Relaxed structures: Ir3CoSi2

Films of Ir3CoSi2 with (110) faces were cut to different thicknesses. Each has the bulk's composition, and bare surfaces. Indices refer to the conventional cell of the ordered crystal (Pmc21). The in-plane lattice was held at the bulk's, and all atoms relaxed.

The (110) surface of Ir3CoSi2 (Pmc21), 3.5 Å film, spin-polarized, relaxed in PBEsol:
12
Lattice="5.175 0 0 0 8.4775 0 0 0 15.4857" pbc="T T F"
Si 3.335 4.282 6.578
Si 4.135 8.358 6.565
Ir 0.871 3.894 6.737
Ir 1.52 8.355 6.807
Ir 4.808 6.163 7.474
Co 0.006 1.671 7.742
Co 2.594 1.942 7.744
Ir 2.221 5.927 8.011
Ir 4.107 3.734 8.678
Ir 3.459 8.196 8.749
Si 1.548 3.731 8.921
Si 0.748 7.807 8.908

The (110) surface of Ir3CoSi2 (Pmc21), 6.9 Å film, spin-polarized, relaxed in PBEsol:
24
Lattice="5.175 0 0 0 8.4775 0 0 0 18.9569" pbc="T T F"
Si 3.464 3.922 6.644
Si 4.03 8.369 6.636
Ir 0.771 3.815 6.838
Ir 1.571 8.251 6.861
Ir 4.949 6.289 7.43
Co 2.59 1.98 7.618
Ir 2.381 5.809 7.706
Co 5.103 1.627 7.78
Ir 3.358 8.2 8.934
Si 1.533 3.658 9.013
Ir 4.088 3.927 8.961
Si 0.688 7.94 9.003
Si 4.12 1.76 9.944
Ir 1.501 1.491 9.996
Ir 0.771 5.695 10.023
Si 3.275 5.955 9.954
Co 2.515 3.791 11.177
Co 0.002 3.438 11.339
Ir 4.968 8.087 11.251
Ir 2.361 7.606 11.527
Ir 3.358 1.603 12.119
Ir 4.159 5.645 12.096
Si 0.877 1.496 12.313
Si 1.443 5.527 12.321

The (110) surface of Ir3CoSi2 (Pmc21), 10.4 Å film, spin-polarized, relaxed in PBEsol:
36
Lattice="5.175 0 0 0 8.4775 0 0 0 22.4282" pbc="T T F"
Si 3.434 3.925 6.646
Si 4.067 8.381 6.604
Ir 0.769 3.829 6.828
Ir 1.574 8.268 6.768
Ir 4.966 6.31 7.457
Co 2.561 1.987 7.639
Co 5.112 1.607 7.843
Ir 2.39 5.805 7.759
Ir 4.131 3.891 8.935
Si 0.847 7.941 8.939
Ir 3.313 8.215 8.868
Si 1.461 3.677 9.023
Si 4.003 1.771 9.995
Si 3.407 5.916 9.967
Ir 1.54 1.562 10.098
Ir 0.72 5.7 10.111
Co 2.579 3.871 11.08
Ir 4.916 8.163 11.055
Co 5.166 3.353 11.348
Ir 2.328 7.539 11.373
Ir 3.308 1.525 12.317
Ir 4.127 5.663 12.33
Si 1.415 5.453 12.433
Si 0.82 1.309 12.461
Si 4.048 3.547 13.405
Ir 1.543 3.334 13.493
Si 3.434 7.761 13.489
Ir 0.725 7.487 13.56
Co 2.525 5.617 14.585
Ir 4.977 1.419 14.669
Co 5.149 5.238 14.789
Ir 2.378 0.914 14.971
Ir 3.357 3.395 15.6
Ir 4.162 7.434 15.661
Si 0.847 3.299 15.782
Si 1.48 7.321 15.824
